Computed properties of Al2SeS (Pmn21)

This crystal was modelled from In2SeS (Pmn21; itself made from InS by substitution) by replacing In by Al.

How was it computed?
Structure relaxed by PBE in the program VASP. Also run on that structure: the hybrid HSE06@PBE (GPAW) and PBEsol+SOC (GPAW). Relaxed separately: the machine-learned potential SevenNet-0.

Computing times, on virtual CPUs of a shared server
Method | k-points | One run
PBE (VASP) | 7×3×6 | not given
PBEsol+SOC (GPAW) | 7×3×6 | 3.3 min on 2 CPUs
r2SCAN (GPAW) | 7×3×6 | 4.8 min on 2 CPUs
HSE06@PBE (GPAW) | 4×2×3 | 57 s on 2 CPUs
SevenNet-0 | n/a | under 1 s on 1 CPU
One run is the wall time to compute the 8-atom cell from scratch, at fixed geometry with those k-points, plus any analysis of its bands, orbitals and charges, which differs between methods.

The cell's proportions changed by 36% as it relaxed. The formation energy's elemental references include the S8 molecule. In PBEsol+SOC, the valence edge lies off the points of symmetry and was only roughly located, which at times puts the hole mass 10% or more off.

What does the calculation predict?
Property | Method and value
Band gap (eV) | PBE gives 1.77, HSE06@PBE gives 2.47, PBEsol+SOC gives 1.63
Formation energy (eV/atom) | PBE gives −0.736, SevenNet-0 gives −0.699
Volume per atom (Å³) | PBE gives 25.39, SevenNet-0 gives 25.04
Mean static permittivity | PBE gives 9.4
Bulk modulus (GPa) | PBE gives 34, SevenNet-0 gives 18
Harmonic-mean hole mass (m_e) | PBE gives 1.00, PBEsol+SOC gives 0.89
Mean electronic permittivity | PBE gives 6.26
Shear modulus (GPa) | PBE gives 18, SevenNet-0 gives 11
Debye temperature from elasticity (K) | PBE gives 290, SevenNet-0 gives 229

In PBE the gap is nearly direct; the valence edge is mainly Se p, Al p and S p.

What is known of its stability?
At 0 K, PBE finds no imaginary vibration at the zone centre.

Where are the atoms?
{"space_group": "Pmn21 (No. 31)", "abc_angstrom": [3.746, 9.346, 5.802], "angles": [90, 90, 90], "sites": [["S", "2a", 0, 0.0644, 0.1914], ["Se", "2a", 0, 0.4019, 0.8331], ["Al", "2a", 0, 0.8842, 0.9116], ["Al", "2a", 0, 0.6234, 0.064]]}